Relaxed structures: Hf3Zr2S10

Sheets with different numbers of (001) layers were taken from layered Hf3Zr2S10, stacked as in the bulk. Indices refer to the conventional cell of the ordered crystal (C2/m). On the hexagonal axes of the simpler crystal in which Zr and Hf aren't told apart, (001) is of the type {0001}. Each sheet stands free in vacuum, and its atoms and in-plane lattice relaxed.

Hf3Zr2S10 (C2/m), relaxed in PBE+D3(BJ) (GPAW):
{"group": "C2/m", "cell": {"a": 31.307, "b": 3.618, "c": 5.737, "beta": 90.02}, "sites": [["Hf", "2b", 0, 0.5, 0], ["Hf", "4i", 0.0997, 0, 0.0006], ["S", "4i", 0.0331, 0, 0.2538], ["S", "4i", 0.0666, 0.5, 0.7467], ["S", "4i", 0.1327, 0.5, 0.2545], ["S", "4i", 0.166, 0, 0.7458], ["S", "4i", 0.2334, 0, 0.2552], ["Zr", "4i", 0.1998, 0.5, 0.0004]]}

A sheet of Hf3Zr2S10 (C2/m), 1 layer, relaxed in PBE+D3(BJ) (GPAW):
15
Lattice="15.8069 -0.0015 0 -0.4168 3.6074 0 0 0 15.9346" pbc="T T F"
S 5.178 0.598 6.516
S 11.46 1.324 6.502
S 1.871 2.044 6.518
S 8.105 2.764 6.504
S 14.36 3.487 6.509
Hf 3.11 0.359 7.977
Zr 9.366 1.082 7.96
Hf -0.208 1.804 7.967
Zr 6.024 2.524 7.975
Hf 12.28 3.247 7.958
S 1.03 0.119 9.426
S 7.285 0.842 9.43
S 13.519 1.562 9.417
S 3.93 2.282 9.433
S 10.212 3.008 9.418

A sheet of Hf3Zr2S10 (C2/m), 2 layers, relaxed in PBE+D3(BJ) (GPAW):
30
Lattice="15.7804 -0.0015 0 -0.4161 3.6014 0 0 0 21.6733" pbc="T T F"
S 5.174 0.598 6.498
S 11.436 1.321 6.488
S 1.868 2.041 6.492
S 8.093 2.76 6.495
S 14.332 3.481 6.486
Hf -0.208 1.801 7.945
Hf 12.259 3.241 7.943
Hf 3.105 0.359 7.953
Zr 9.35 1.08 7.955
Zr 6.013 2.519 7.963
S 1.029 0.119 9.401
S 7.269 0.84 9.421
S 13.5 1.56 9.398
S 3.92 2.278 9.412
S 10.197 3.003 9.41
S 5.166 0.597 12.263
S 11.443 1.322 12.261
S 1.862 2.04 12.275
S 8.093 2.76 12.252
S 14.334 3.481 12.272
Hf 3.103 0.359 13.73
Zr 9.35 1.08 13.71
Hf -0.21 1.801 13.729
Zr 6.013 2.519 13.718
Hf 12.258 3.241 13.721
S 1.03 0.119 15.187
S 7.27 0.84 15.178
S 13.495 1.559 15.181
S 3.927 2.278 15.185
S 10.188 3.002 15.176
